Relaxed structures: Cs2PtF6

Films of Cs2PtF6 with (110) faces were cut to different thicknesses. Each has the bulk's composition, and bare surfaces. Indices refer to the conventional cell of the ordered crystal (Fm-3m). The in-plane lattice was held at the bulk's, and all atoms relaxed.

Cs2PtF6 (Fm-3m), relaxed in r2SCAN (VASP):
{"group": "Fm-3m", "cell": {"a": 9.011}, "sites": [["Cs", "8c", 0.25, 0.25, 0.25], ["F", "24e", 0, 0, 0.2828], ["Pt", "4b", 0, 0, 0.5]]}

The (110) surface of Cs2PtF6 (Fm-3m), 6.3 Å film, relaxed in r2SCAN (VASP):
18
Lattice="6.3716 0 0 0 9.0108 0 0 0 18.9324" pbc="T T F"
F 1.769 0 6.657
F 4.603 0 6.657
Cs 0 2.152 7.881
Cs 0 6.858 7.881
Pt 3.186 0 7.994
F 3.186 1.959 8.016
F 3.186 7.052 8.016
F 1.788 0 9.381
F 4.584 0 9.381
F 1.398 4.505 9.551
F 4.973 4.505 9.551
F 0 2.547 10.916
Pt 0 4.505 10.939
F 0 6.464 10.916
Cs 3.186 2.353 11.051
Cs 3.186 6.658 11.051
F 1.417 4.505 12.276
F 4.955 4.505 12.276

The (110) surface of Cs2PtF6 (Fm-3m), 6.3 Å film, relaxed in PBEsol (VASP):
18
Lattice="6.3421 0 0 0 8.9691 0 0 0 18.9324" pbc="T T F"
F 1.754 0 6.68
F 4.588 0 6.68
Cs 0 2.122 7.904
Cs 0 6.847 7.904
Pt 3.171 0 8.013
F 3.171 1.955 8.034
F 3.171 7.015 8.034
F 1.776 0 9.397
F 4.566 0 9.397
F 1.395 4.485 9.535
F 4.947 4.485 9.535
F 0 2.53 10.899
Pt 0 4.485 10.919
F 0 6.439 10.899
Cs 3.171 2.362 11.028
Cs 3.171 6.607 11.028
F 1.417 4.485 12.252
F 4.926 4.485 12.252

The (110) surface of Cs2PtF6 (Fm-3m), 9.5 Å film, relaxed in r2SCAN (VASP):
27
Lattice="6.3716 0 0 0 9.0108 0 0 0 22.103" pbc="T T F"
F 1.756 0 6.591
F 4.615 0 6.591
Pt 3.186 0 7.914
F 3.186 1.959 7.942
Cs 0 2.144 7.896
Cs 0 6.866 7.896
F 3.186 7.051 7.942
F 1.776 0 9.29
F 4.596 0 9.29
F 1.365 4.505 9.648
F 5.006 4.505 9.648
Cs 3.186 2.242 11.051
F 0 2.548 11.051
Pt 0 4.505 11.051
F 0 6.463 11.051
Cs 3.186 6.769 11.051
F 1.365 4.505 12.455
F 5.006 4.505 12.455
F 1.776 0 12.813
F 4.596 0 12.813
Pt 3.186 0 14.189
F 3.186 1.959 14.161
Cs 0 2.144 14.207
Cs 0 6.866 14.207
F 3.186 7.051 14.161
F 1.756 0 15.512
F 4.615 0 15.512

The (110) surface of Cs2PtF6 (Fm-3m), 9.5 Å film, relaxed in PBEsol (VASP):
27
Lattice="6.3421 0 0 0 8.9691 0 0 0 22.103" pbc="T T F"
F 1.741 0 6.619
F 4.601 0 6.619
Pt 3.171 0 7.937
Cs 0 2.12 7.92
Cs 0 6.849 7.92
F 3.171 1.955 7.964
F 3.171 7.014 7.964
F 1.762 0 9.307
F 4.58 0 9.307
F 1.36 4.485 9.649
F 4.982 4.485 9.649
Cs 3.171 2.235 11.051
F 0 2.531 11.051
Pt 0 4.485 11.051
F 0 6.438 11.051
Cs 3.171 6.734 11.051
F 1.36 4.485 12.454
F 4.982 4.485 12.454
F 1.762 0 12.796
F 4.58 0 12.796
F 3.171 1.955 14.139
F 3.171 7.014 14.139
Pt 3.171 0 14.166
Cs 0 2.12 14.183
Cs 0 6.849 14.183
F 1.741 0 15.484
F 4.601 0 15.484

The (110) surface of Cs2PtF6 (Fm-3m), 12.7 Å film, relaxed in r2SCAN (VASP):
36
Lattice="6.3716 0 0 0 9.0108 0 0 0 25.2736" pbc="T T F"
F 1.761 0 6.585
F 4.611 0 6.585
Pt 3.186 0 7.913
F 3.186 1.959 7.941
Cs 0 2.14 7.863
Cs 0 6.871 7.863
F 3.186 7.052 7.941
F 1.779 0 9.291
F 4.593 0 9.291
F 1.374 4.505 9.582
F 4.997 4.505 9.582
F 0 2.548 10.98
Pt 0 4.505 10.977
F 0 6.463 10.98
Cs 3.186 2.24 11.057
Cs 3.186 6.771 11.057
F 1.377 4.505 12.368
F 4.995 4.505 12.368
F 1.809 0 12.905
F 4.563 0 12.905
Cs 0 2.266 14.216
Cs 0 6.745 14.216
Pt 3.186 0 14.297
F 3.186 1.957 14.293
F 3.186 7.053 14.293
F 1.811 0 15.691
F 4.56 0 15.691
F 1.407 4.505 15.982
F 4.964 4.505 15.982
F 0 2.547 17.332
F 0 6.464 17.332
Cs 3.186 2.365 17.411
Pt 0 4.505 17.361
Cs 3.186 6.646 17.411
F 1.425 4.505 18.689
F 4.947 4.505 18.689

The (110) surface of Cs2PtF6 (Fm-3m), 12.7 Å film, relaxed in PBEsol (VASP):
36
Lattice="6.3421 0 0 0 8.9691 0 0 0 25.2736" pbc="T T F"
F 1.745 0 6.615
F 4.597 0 6.615
Pt 3.171 0 7.938
Cs 0 2.121 7.887
Cs 0 6.848 7.887
F 3.171 1.955 7.966
F 3.171 7.014 7.966
F 1.765 0 9.31
F 4.577 0 9.31
F 1.37 4.485 9.578
F 4.972 4.485 9.578
F 0 2.532 10.975
Pt 0 4.485 10.97
F 0 6.438 10.975
Cs 3.171 2.229 11.059
Cs 3.171 6.74 11.059
F 1.373 4.485 12.36
F 4.969 4.485 12.36
F 1.798 0 12.914
F 4.544 0 12.914
Cs 0 2.256 14.215
Cs 0 6.713 14.215
Pt 3.171 0 14.303
F 3.171 1.953 14.298
F 3.171 7.016 14.298
F 1.801 0 15.696
F 4.541 0 15.696
F 1.406 4.485 15.964
F 4.936 4.485 15.964
F 0 2.53 17.307
Pt 0 4.485 17.336
F 0 6.439 17.307
Cs 3.171 2.364 17.386
Cs 3.171 6.605 17.386
F 1.426 4.485 18.658
F 4.916 4.485 18.658
